Relaxed structures: PbS

Films of PbS with (110) faces were cut to different thicknesses. Each has the bulk's composition, and bare surfaces. The in-plane lattice was held at the bulk's, and all atoms relaxed.

The (110) surface of PbS (Fm-3m), 4.3 Å film, relaxed in PBE (GPAW):
4
Lattice="5.9998 0 0 0 4.2425 0 0 0 15.1265" pbc="T T F"
Pb 2.867 2.121 6.551
S 5.867 2.121 6.862
S 2.867 0 8.264
Pb 5.867 0 8.575

The (110) surface of PbS (Fm-3m), 6.4 Å film, relaxed in PBE (GPAW):
6
Lattice="5.9998 0 0 0 4.2425 0 0 0 17.2529" pbc="T T F"
Pb 2.867 2.121 6.628
S 5.867 2.121 6.628
S 2.867 0 8.626
Pb 5.867 0 8.626
Pb 2.867 2.121 10.625
S 5.867 2.121 10.625

The (110) surface of PbS (Fm-3m), 8.5 Å film, relaxed in PBE (GPAW):
8
Lattice="5.9998 0 0 0 4.2425 0 0 0 19.3794" pbc="T T F"
Pb 2.867 2.121 6.44
S 5.867 2.121 6.664
S 2.867 0 8.184
Pb 5.867 0 8.421
Pb 2.867 2.121 10.958
S 5.867 2.121 11.196
S 2.867 0 12.715
Pb 5.867 0 12.939

The (110) surface of PbS (Fm-3m), 10.6 Å film, relaxed in PBE (GPAW):
10
Lattice="5.9998 0 0 0 4.2425 0 0 0 21.5059" pbc="T T F"
Pb 2.867 2.121 6.636
S 5.867 2.121 6.622
S 2.867 0 8.51
Pb 5.867 0 8.516
Pb 2.867 2.121 10.753
S 5.867 2.121 10.753
S 2.867 0 12.996
Pb 5.867 0 12.99
Pb 2.867 2.121 14.87
S 5.867 2.121 14.884
